Computed properties of InGa4BAs6 (Pm)

InGa4BAs6 was modelled from In5BAs6 (Pm; itself made from InAs by substitution) by replacing 80% of the In by Ga in an ordered pattern.

Method
We optimised the atoms and lattice with plane-wave r2SCAN in VASP, keeping the symmetry. We then ran the hybrid HSE06 (VASP) on the result. For comparison we relaxed it with PBEsol (VASP).

Computing times, on virtual CPUs of a shared Intel Xeon server
Method | k-points | One run
r2SCAN (VASP) | 3×6×3 | 4.3 min on 2 CPUs
PBEsol (VASP) | 3×6×3 | 3.7 min on 1 CPU
PBEsol0 (VASP) | 2×3×1 | 1.7 min on 4 CPUs
HSE06 (VASP) | 2×3×1 | 1.9 min on 4 CPUs
One run is the wall time to compute the 12-atom cell from scratch, at fixed geometry with those k-points, plus any analysis of its bands, orbitals and charges, which differs between methods.

Optical values are for the mean permittivity over polarisations, from direct transitions, broadened by 0.1 eV or more, and lack excitons, local fields and phonons. They have a k-mesh of their own (4×8×4), which can leave them a few per cent off. For HSE06 they come from the transitions of r2SCAN, all moved by the difference between the direct gaps, which can jump by a few tenths of an eV where that gap changes its k-point or its bands. The onset of absorption is not the band gap. In tests on known crystals, it was typically 23% too low in PBEsol and 8% too low in r2SCAN, but 9% too high with the hybrid HSE06. In tests on transparent crystals, the index at 589 nm was typically 11% too high in PBEsol and 6% too high in r2SCAN, and 3 or 4% off with the hybrid HSE06.

Structure
data_InGa4BAs6
_symmetry_space_group_name_H-M 'Pm'
_symmetry_Int_Tables_number 6
_cell_length_a 6.876
_cell_length_b 3.958
_cell_length_c 9.716
_cell_angle_alpha 90
_cell_angle_beta 90.13
_cell_angle_gamma 90
loop_
_atom_site_label
_atom_site_fract_x
_atom_site_fract_y
_atom_site_fract_z
B1 0.1638 0.5 0.4216
As1 0.0194 0 0.9783
As2 0.4824 0.5 0.0049
As3 0.308 0 0.3492
As4 0.1689 0.5 0.637
As5 0.8655 0.5 0.3528
As6 0.6625 0 0.6732
In1 0.8394 0.5 0.0838
Ga1 0.3257 0 0.0953
Ga2 0.0063 0 0.7294
Ga3 0.6675 0 0.4234
Ga4 0.4905 0.5 0.7512

Properties
Property | r2SCAN | HSE06 | PBEsol
Band gap (eV) | 0.28 | 0.81 | 0.00
Formation energy (eV/atom) | −0.269 | n/a | −0.135
Volume per atom (Å³) | 22.04 | n/a | 21.89
Onset of strong absorption (10 per μm), in eV | 2.04 | 2.46 | n/a
Reflectance at 589 nm (%) | 37.8 | 33.7 | 41.5
Refractive index at 589 nm | 4.11 | 3.75 | 4.30

The r2SCAN gap is so narrow that the bands may be crossed or inverted. The hybrid PBEsol0 in the program VASP disagrees on the band gap, giving 1.37 eV. The tight-binding model GFN1-xTB has no result, as it failed a test of convergence.